Relaxed structures: MgCd7S4Se4

One point defect at a time was put into MgCd7S4Se4: Cd vacancy (site 3 of 7); Mg interstitial; Cd interstitial. The perfect cell has 32 atoms. Its lattice was held, and the atoms relaxed.

MgCd7S4Se4 (P1), relaxed in r2SCAN:
32
Lattice="-7.8048 2.1188 -0.0009 0 8.475 0 -0.909 -2.1188 -12.9411" pbc="T T T"
S -4.393 2.119 -12.047
S -4.393 6.356 -12.047
Se -8.509 2.119 -11.465
Se -8.509 6.356 -11.465
Cd -2.146 2.118 -10.846
Cd -2.146 6.356 -10.846
Cd -6.168 2.119 -10.203
Cd -6.168 6.357 -10.203
S -6.018 4.238 -8.765
S -6.018 8.475 -8.765
Se -2.565 2.119 -8.233
Se -2.565 6.356 -8.233
Mg -3.863 0 -7.576
Mg -3.863 4.237 -7.576
Cd -7.966 4.238 -7.1
Cd -7.966 8.476 -7.1
Se -7.791 2.119 -5.532
Se -7.791 6.357 -5.532
Se -4.139 4.237 -5.019
Se -4.139 8.475 -5.019
Cd -5.487 2.118 -4.244
Cd -5.487 6.356 -4.244
Cd -1.866 0 -3.67
Cd -1.866 4.238 -3.67
S -1.708 2.119 -2.24
S -1.708 6.356 -2.24
S -5.895 2.119 -1.741
S -5.895 6.356 -1.741
Cd -7.198 4.237 -1.136
Cd -7.198 8.475 -1.136
Cd -3.626 2.119 -0.538
Cd -3.626 6.356 -0.538

MgCd7S4Se4 (P1), relaxed in PBEsol:
32
Lattice="-7.7417 2.1012 -0.007 0 8.4047 0 -0.9118 -2.1012 -12.8403" pbc="T T T"
S -4.369 2.102 -11.959
S -4.369 6.304 -11.959
Se -8.452 2.101 -11.387
Se -8.452 6.303 -11.387
Cd -2.141 2.101 -10.771
Cd -2.141 6.303 -10.771
Cd -6.131 2.102 -10.134
Cd -6.131 6.304 -10.134
S -5.989 4.203 -8.714
S -5.989 8.405 -8.714
Se -2.534 2.101 -8.178
Se -2.534 6.303 -8.178
Mg -3.842 0 -7.52
Mg -3.842 4.202 -7.52
Cd -7.901 4.203 -7.048
Cd -7.901 8.406 -7.048
Se -7.73 2.102 -5.491
Se -7.73 6.304 -5.491
Se -4.108 4.202 -4.966
Se -4.108 8.404 -4.966
Cd -5.449 2.1 -4.205
Cd -5.449 6.303 -4.205
Cd -1.851 0 -3.636
Cd -1.851 4.203 -3.636
S -1.693 2.102 -2.222
S -1.693 6.304 -2.222
S -5.848 2.101 -1.725
S -5.848 6.303 -1.725
Cd -7.141 4.202 -1.135
Cd -7.141 8.404 -1.135
Cd -3.597 2.102 -0.537
Cd -3.597 6.304 -0.537

MgCd7S4Se4 (P1), relaxed in r2SCAN+rVV10:
32
Lattice="-7.7699 2.1084 -0.0028 0 8.4335 0 -0.9081 -2.1084 -12.8771" pbc="T T T"
S -4.379 2.109 -11.99
S -4.379 6.325 -11.99
Se -8.472 2.108 -11.409
Se -8.472 6.325 -11.409
Cd -2.142 2.108 -10.798
Cd -2.142 6.325 -10.798
Cd -6.144 2.109 -10.152
Cd -6.144 6.325 -10.152
S -5.993 4.217 -8.723
S -5.993 8.434 -8.723
Se -2.556 2.108 -8.196
Se -2.556 6.325 -8.196
Mg -3.847 0 -7.538
Mg -3.847 4.217 -7.538
Cd -7.934 4.217 -7.069
Cd -7.934 8.434 -7.069
Se -7.756 2.109 -5.506
Se -7.756 6.326 -5.506
Se -4.118 4.216 -4.993
Se -4.118 8.433 -4.993
Cd -5.463 2.108 -4.224
Cd -5.463 6.325 -4.224
Cd -1.855 0 -3.649
Cd -1.855 4.217 -3.649
S -1.7 2.109 -2.226
S -1.7 6.325 -2.226
S -5.869 2.108 -1.732
S -5.869 6.325 -1.732
Cd -7.166 4.216 -1.132
Cd -7.166 8.433 -1.132
Cd -3.612 2.109 -0.537
Cd -3.612 6.325 -0.537

A neutral Cd vacancy (site 3 of 7) in MgCd7S4Se4 (P1), 32-atom cell, relaxed in r2SCAN:
31
Lattice="-7.8048 2.1188 -0.0009 0 8.475 0 -0.909 -2.1188 -12.9411" pbc="T T T"
S -4.394 6.353 -12.054
S -4.427 2.097 -12.026
Se -8.363 2.16 -11.355
Se -8.541 6.356 -11.448
Cd -2.199 2.058 -10.879
Cd -2.117 6.45 -10.882
Cd -6.17 6.354 -10.161
S -6.021 4.238 -8.81
S -6.013 8.466 -8.804
Se -2.534 2.117 -8.232
Se -2.535 6.359 -8.243
Mg -3.894 -0.003 -7.621
Mg -3.896 4.241 -7.644
Cd -7.898 4.242 -7.18
Cd -7.895 8.476 -7.182
Se -7.811 2.12 -5.544
Se -7.803 6.358 -5.534
Se -4.139 4.231 -5.038
Se -4.152 8.477 -5.021
Cd -5.513 2.125 -4.239
Cd -5.498 6.345 -4.238
Cd -1.875 0.005 -3.66
Cd -1.87 4.229 -3.654
S -1.71 2.115 -2.22
S -1.713 6.356 -2.241
S -5.923 2.128 -1.737
S -5.897 6.345 -1.733
Cd -7.199 8.465 -1.112
Cd -7.228 4.245 -1.019
Cd -3.653 2.149 -0.503
Cd -3.62 6.3 -0.484

A neutral Cd vacancy (site 3 of 7) in MgCd7S4Se4 (P1), 32-atom cell, relaxed in PBEsol:
31
Lattice="-7.7417 2.1012 -0.007 0 8.4047 0 -0.9118 -2.1012 -12.8403" pbc="T T T"
S -4.368 6.304 -11.961
S -4.413 2.079 -11.917
Se -8.48 6.3 -11.36
Se -8.274 2.137 -11.254
Cd -2.187 2.026 -10.811
Cd -2.109 6.404 -10.811
Cd -6.127 6.302 -10.072
S -5.996 0.028 -8.782
S -6 4.166 -8.791
Se -2.499 2.097 -8.178
Se -2.507 6.307 -8.189
Mg -3.89 -0.002 -7.579
Mg -3.889 4.203 -7.604
Cd -7.823 4.208 -7.133
Cd -7.827 8.404 -7.132
Se -7.75 2.103 -5.506
Se -7.738 6.305 -5.499
Se -4.111 4.197 -4.992
Se -4.124 8.408 -4.974
Cd -5.478 2.109 -4.196
Cd -5.46 6.293 -4.192
Cd -1.861 0.005 -3.628
Cd -1.855 4.196 -3.627
S -1.699 2.1 -2.205
S -1.697 6.302 -2.221
S -5.878 2.114 -1.715
S -5.848 6.29 -1.709
Cd -7.14 8.394 -1.104
Cd -7.182 4.211 -1.005
Cd -3.622 2.139 -0.5
Cd -3.584 6.243 -0.475

A neutral Mg interstitial in MgCd7S4Se4 (P1), 32-atom cell, relaxed in r2SCAN:
33
Lattice="-7.8048 2.1188 -0.0009 0 8.475 0 -0.909 -2.1188 -12.9411" pbc="T T T"
S -4.43 2.056 -11.973
S -4.367 6.289 -12.038
Se -8.536 2.068 -11.633
Se -8.479 6.288 -11.395
Cd -2.164 2.08 -10.839
Cd -2.132 6.284 -10.844
Cd -6.103 6.31 -10.184
Cd -6.091 2.045 -10.053
Cd -0.77 0.017 -8.762
S -5.946 4.283 -8.707
S -5.921 8.313 -8.657
Se -2.656 2.103 -8.164
Se -2.464 6.206 -8.146
Mg -3.816 -0.134 -7.483
Mg -3.903 4.214 -7.456
Mg -7.816 8.439 -7.047
Cd -7.867 4.191 -6.938
Se -7.802 6.378 -5.511
Se -7.74 1.987 -5.392
Se -4.078 8.383 -4.953
Se -4.183 4.173 -4.926
Cd -5.507 6.321 -4.21
Cd -5.434 1.997 -4.14
Cd -1.881 4.211 -3.655
Cd -1.827 -0.122 -3.574
S -1.762 2.07 -2.274
S -1.709 6.254 -2.14
S -5.872 2.033 -1.658
S -5.899 6.304 -1.718
Cd -7.224 4.165 -1.291
Cd -7.194 8.405 -1.066
Cd -3.592 2.071 -0.487
Cd -3.661 6.273 -0.49

A neutral Mg interstitial in MgCd7S4Se4 (P1), 32-atom cell, relaxed in PBEsol:
33
Lattice="-7.7417 2.1012 -0.007 0 8.4047 0 -0.9118 -2.1012 -12.8403" pbc="T T T"
S -4.351 2.04 -11.898
S -4.319 6.244 -11.937
Se -8.434 2.045 -11.541
Se -8.41 6.244 -11.317
Cd -2.116 2.055 -10.736
Cd -2.109 6.24 -10.734
Cd -6.055 6.264 -10.115
Cd -6.046 2.023 -10.05
Cd -0.781 -0.011 -8.679
S -6.007 4.22 -8.678
S -5.888 8.275 -8.63
Se -2.642 2.106 -8.101
Se -2.481 6.098 -8.079
Mg -3.779 -0.144 -7.448
Mg -3.98 4.161 -7.395
Mg -7.773 8.347 -7.003
Cd -7.881 4.194 -6.887
Se -7.69 1.993 -5.385
Se -7.726 6.326 -5.438
Se -4.155 4.129 -4.861
Se -4.053 8.324 -4.916
Cd -5.443 6.271 -4.156
Cd -5.422 1.978 -4.107
Cd -1.813 -0.109 -3.558
Cd -1.869 4.175 -3.61
S -1.727 2.052 -2.249
S -1.684 6.216 -2.135
S -5.832 6.259 -1.687
S -5.812 2.011 -1.641
Cd -7.143 4.132 -1.289
Cd -7.135 8.338 -1.065
Cd -3.55 2.05 -0.489
Cd -3.603 6.234 -0.484

A neutral Cd interstitial in MgCd7S4Se4 (P1), 32-atom cell, relaxed in r2SCAN:
33
Lattice="-7.8048 2.1188 -0.0009 0 8.475 0 -0.909 -2.1188 -12.9411" pbc="T T T"
S -4.409 6.384 -12.106
S -4.381 2.111 -12.049
Se -8.511 2.141 -11.448
Se -8.479 6.34 -11.396
Cd -2.149 6.352 -10.975
Cd -2.159 2.127 -10.831
Cd -6.161 2.127 -10.238
Cd -6.107 6.377 -10.216
S -5.963 0.024 -8.795
S -5.964 4.243 -8.83
Se -2.566 6.36 -8.346
Se -2.55 2.132 -8.228
Mg -3.847 0.035 -7.558
Mg -3.871 4.217 -7.57
Cd -7.904 4.293 -7.201
Cd -7.849 8.474 -7.14
Se -7.923 2.206 -5.617
Se -7.675 6.318 -5.569
Cd -2.429 6.342 -5.446
Se -4.211 4.011 -4.982
Se -4.292 8.557 -4.971
Cd -5.781 2.092 -4.163
Cd -5.423 6.25 -4.24
Cd -1.804 4.232 -3.656
Cd -1.926 0.042 -3.589
S -1.678 2.148 -2.221
S -1.658 6.369 -2.125
S -5.938 2.115 -1.658
S -5.863 6.345 -1.746
Cd -7.176 4.265 -1.097
Cd -7.162 8.434 -1.049
Cd -3.633 2.151 -0.572
Cd -3.617 6.345 -0.517

A neutral Cd interstitial in MgCd7S4Se4 (P1), 32-atom cell, relaxed in PBEsol:
33
Lattice="-7.7417 2.1012 -0.007 0 8.4047 0 -0.9118 -2.1012 -12.8403" pbc="T T T"
S -4.354 2.102 -11.957
S -4.381 6.316 -12.024
Se -8.438 2.134 -11.358
Se -8.413 6.276 -11.341
Cd -2.124 6.298 -10.94
Cd -2.153 2.111 -10.746
Cd -6.109 2.116 -10.147
Cd -6.066 6.311 -10.149
S -5.907 0.012 -8.743
S -5.935 4.213 -8.746
Se -2.508 6.303 -8.33
Se -2.514 2.119 -8.161
Mg -3.795 0.017 -7.493
Mg -3.829 4.202 -7.506
Cd -7.844 4.25 -7.112
Cd -7.793 8.39 -7.128
Se -7.88 2.149 -5.563
Se -7.643 6.286 -5.509
Cd -2.435 6.294 -5.433
Se -4.176 3.989 -4.919
Se -4.253 8.514 -4.91
Cd -5.383 6.223 -4.218
Cd -5.756 2.09 -4.105
Cd -1.808 4.17 -3.613
Cd -1.926 0.058 -3.548
S -1.67 2.126 -2.177
S -1.659 6.308 -2.158
S -5.819 6.292 -1.747
S -5.905 2.098 -1.624
Cd -7.118 4.24 -1.086
Cd -7.121 8.354 -1.077
Cd -3.618 2.132 -0.55
Cd -3.591 6.286 -0.535

A neutral Cd interstitial in MgCd7S4Se4 (P1), 32-atom cell, relaxed in r2SCAN+rVV10:
33
Lattice="-7.7699 2.1084 -0.0028 0 8.4335 0 -0.9081 -2.1084 -12.8771" pbc="T T T"
S -4.392 6.355 -12.06
S -4.365 2.101 -11.995
Se -8.471 2.135 -11.382
Se -8.435 6.305 -11.334
Cd -2.14 6.319 -10.942
Cd -2.158 2.119 -10.777
Cd -6.13 2.121 -10.183
Cd -6.07 6.352 -10.166
S -5.924 0.027 -8.751
S -5.928 4.228 -8.785
Se -2.55 6.329 -8.32
Se -2.539 2.125 -8.184
Mg -3.82 0.033 -7.506
Mg -3.849 4.202 -7.517
Cd -7.869 4.288 -7.176
Cd -7.821 8.435 -7.125
Se -7.923 2.2 -5.604
Se -7.636 6.299 -5.542
Cd -2.428 6.306 -5.422
Se -4.198 3.956 -4.945
Se -4.287 8.519 -4.933
Cd -5.385 6.2 -4.228
Cd -5.804 2.07 -4.138
Cd -1.936 0.047 -3.563
Cd -1.796 4.207 -3.641
S -1.661 2.141 -2.204
S -1.644 6.338 -2.12
S -5.833 6.311 -1.745
S -5.918 2.103 -1.641
Cd -7.138 4.248 -1.083
Cd -7.126 8.383 -1.042
Cd -3.617 2.145 -0.581
Cd -3.599 6.312 -0.523
